Computed properties of Sc3AgIn2 (P4/mmm)

The starting structure is a calculated one from the Alexandria database (agm003437490).

Our DFT code relaxed the cell in r2SCAN, with our DFT code's soft PAW datasets, plane waves to 500 eV, Gaussian smearing of 0.1 eV. A copy was also relaxed with the hybrid HSE06 (our DFT code).

Computing times, on virtual CPUs of a shared AMD EPYC server
Method | k-points | One run
r2SCAN (our DFT code) | 11×11×3 | 32 s on 1 CPU
LAK (VASP) | 11×11×3 | not given
HSE06 (our DFT code) | 9×9×3 | 34 s on 4 CPUs
One run is the wall time to compute the 6-atom cell from scratch, at fixed geometry with those k-points, plus any analysis of its bands, orbitals and charges, which differs between methods.

The plasma energy is the unscreened one, from the bands' slopes on the Fermi surface, which was sampled on a fine grid of its own, and not on the k-mesh. It is not the plasmon's energy, which is shifted by transitions between bands. Among metals that have been measured, Drude fits to optical data mostly come within 10% of such values for simple and noble metals. They are up to about 40% lower for transition metals and their compounds, and lower still for strongly correlated ones. The mean over directions is a root mean square. The product ρλ of resistivity and mean free path follows from the Fermi surface alone, which was sampled on a fine grid of its own, and not on the k-mesh. It assumes one mean free path λ for all electrons, and gives neither ρ nor λ by itself. The smaller it is, the less resistivity a thin film's or wire's surfaces add. As a guide to real films it is rough: among metals that have been measured, fits to resistivity against thickness match it for some, and are larger for most, at times tenfold. The mean over directions is a harmonic one. HSE06 tends to make a metal's bands too wide and its moments too large, so a GGA is often nearer to measurement.

{"space_group": "P4/mmm (No. 123)", "abc_angstrom": [3.396, 3.396, 11.225], "angles": [90, 90, 90], "sites": [["Sc", "1a", 0, 0, 0], ["Sc", "2g", 0, 0, 0.3478], ["Ag", "1d", 0.5, 0.5, 0.5], ["In", "2h", 0.5, 0.5, 0.1756]]}

Property | Method and value
Formation energy (eV/atom) | r2SCAN gives −0.466, HSE06 gives −0.446
Volume per atom (Å³) | r2SCAN gives 21.57, HSE06 gives 21.75
Drude plasma energy (mean over directions), in eV | r2SCAN gives 3.17
Resistivity times mean free path, ρλ (mean over directions), in 10⁻¹⁶ Ω m² | r2SCAN gives 18.2

It has no band gap in r2SCAN, and the states at the Fermi level are mainly Sc d. It has none in HSE06 either.

At 0 K, PBEsol in the program VASP finds no imaginary vibration at the zone centre.